Relaxed structures: ZrHfO4

Films of ZrHfO4 with (010) faces were cut to different thicknesses. Each has the bulk's composition, and bare surfaces. Indices refer to the conventional cell of the ordered crystal (Pmmn). On the tetragonal axes of the simpler crystal in which Hf and Zr aren't told apart, (010) is of the type {100}. The in-plane lattice was held at the bulk's, and all atoms relaxed.

ZrHfO4 (Pmmn), relaxed in LDA (GPAW):
{"group": "Pmmn", "origin": 2, "cell": {"a": 3.538, "b": 3.538, "c": 10.191}, "sites": [["Hf", "2a", 0.25, 0.25, 0.3752], ["O", "2b", 0.25, 0.75, 0.2279], ["O", "2b", 0.25, 0.75, 0.4776], ["O", "2b", 0.25, 0.75, 0.7269], ["O", "2b", 0.25, 0.75, 0.9772], ["Zr", "2a", 0.25, 0.25, 0.8748]]}

The (010) surface of ZrHfO4 (Pmmn), 3.5 Å film, relaxed in r2SCAN (VASP):
12
Lattice="10.4007 0 0 0 3.5815 0 0 0 14.7724" pbc="T T F"
O 2.708 1.791 6.438
O 10.314 1.791 6.438
O 5.107 1.791 6.458
O 7.871 1.791 6.457
Hf 3.908 0 6.906
Zr 9.093 0 6.909
Zr 1.308 1.791 7.863
Hf 6.492 1.791 7.867
O 0.087 0 8.334
O 2.53 0 8.316
O 5.294 0 8.314
O 7.693 0 8.334

The (010) surface of ZrHfO4 (Pmmn), 3.5 Å film, relaxed in LDA (GPAW):
12
Lattice="10.1906 0 0 0 3.5382 0 0 0 14.7724" pbc="T T F"
O 2.634 1.769 6.452
O 5.005 1.769 6.454
O 7.725 1.769 6.459
O 10.116 1.769 6.456
Hf 3.823 0 6.897
Zr 8.916 0 6.903
Zr 1.275 1.769 7.869
Hf 6.368 1.769 7.876
O 0.075 0 8.316
O 2.465 0 8.313
O 5.186 0 8.318
O 7.557 0 8.321

The (010) surface of ZrHfO4 (Pmmn), 5.3 Å film, relaxed in r2SCAN (VASP):
18
Lattice="10.4007 0 0 0 3.5815 0 0 0 16.5447" pbc="T T F"
O 2.862 1.791 6.378
O 8.034 1.791 6.372
O 0.109 1.791 6.531
Zr 9.086 0 6.632
O 5.303 1.791 6.555
Hf 3.899 0 6.66
O 2.558 0 8.272
O 5.119 0 8.272
O 7.7 0 8.272
O 10.308 0 8.272
Zr 1.216 1.791 8.272
Hf 6.406 1.791 8.272
Hf 3.899 0 9.885
Zr 9.086 0 9.913
O 0.109 1.791 10.014
O 5.303 1.791 9.99
O 2.862 1.791 10.167
O 8.034 1.791 10.173

The (010) surface of ZrHfO4 (Pmmn), 5.3 Å film, relaxed in LDA (GPAW):
18
Lattice="10.1906 0 0 0 3.5382 0 0 0 16.5447" pbc="T T F"
O 2.746 1.769 6.437
O 5.174 1.769 6.55
O 7.836 1.769 6.46
O 0.082 1.769 6.554
Hf 3.83 0 6.674
Zr 8.92 0 6.668
O 2.515 0 8.272
O 5.063 0 8.272
O 7.593 0 8.272
O 10.139 0 8.272
Zr 1.224 1.769 8.272
Hf 6.325 1.769 8.272
Hf 3.83 0 9.871
Zr 8.92 0 9.877
O 0.082 1.769 9.991
O 5.174 1.769 9.995
O 2.746 1.769 10.108
O 7.836 1.769 10.085

The (010) surface of ZrHfO4 (Pmmn), 7.1 Å film, relaxed in r2SCAN (VASP):
24
Lattice="10.4007 0 0 0 3.5815 0 0 0 18.3171" pbc="T T F"
O 2.257 1.791 6.327
O 7.417 1.791 6.341
O 4.657 1.791 6.416
O 9.859 1.791 6.359
Zr 8.567 0 6.728
Hf 3.389 0 6.758
Zr 0.828 1.791 7.829
Hf 6.029 1.791 7.858
O 1.955 0 8.126
O 7.119 0 8.129
O 4.644 0 8.318
O 9.842 0 8.299
O 0.558 1.791 10.018
O 5.757 1.791 9.999
O 3.281 1.791 10.188
O 8.445 1.791 10.191
Hf 4.372 0 10.459
Zr 9.573 0 10.489
Zr 1.834 1.791 11.589
Hf 7.012 1.791 11.559
O 5.744 0 11.901
O 0.541 0 11.958
O 2.984 0 11.976
O 8.144 0 11.99

The (010) surface of ZrHfO4 (Pmmn), 7.1 Å film, relaxed in LDA (GPAW):
24
Lattice="10.1906 0 0 0 3.5382 0 0 0 18.3171" pbc="T T F"
O 2.189 1.769 6.347
O 4.566 1.769 6.419
O 7.278 1.769 6.369
O 9.669 1.769 6.413
Hf 3.32 0 6.755
Zr 8.409 0 6.761
Zr 0.819 1.769 7.859
Hf 5.914 1.769 7.877
O 1.929 0 8.151
O 7.018 0 8.162
O 4.574 0 8.311
O 9.663 0 8.306
O 0.528 1.769 10.011
O 5.616 1.769 10.006
O 3.173 1.769 10.155
O 8.262 1.769 10.166
Hf 4.277 0 10.44
Zr 9.372 0 10.459
Zr 1.781 1.769 11.556
Hf 6.871 1.769 11.562
O 0.522 0 11.904
O 2.912 0 11.948
O 5.625 0 11.898
O 8.002 0 11.97
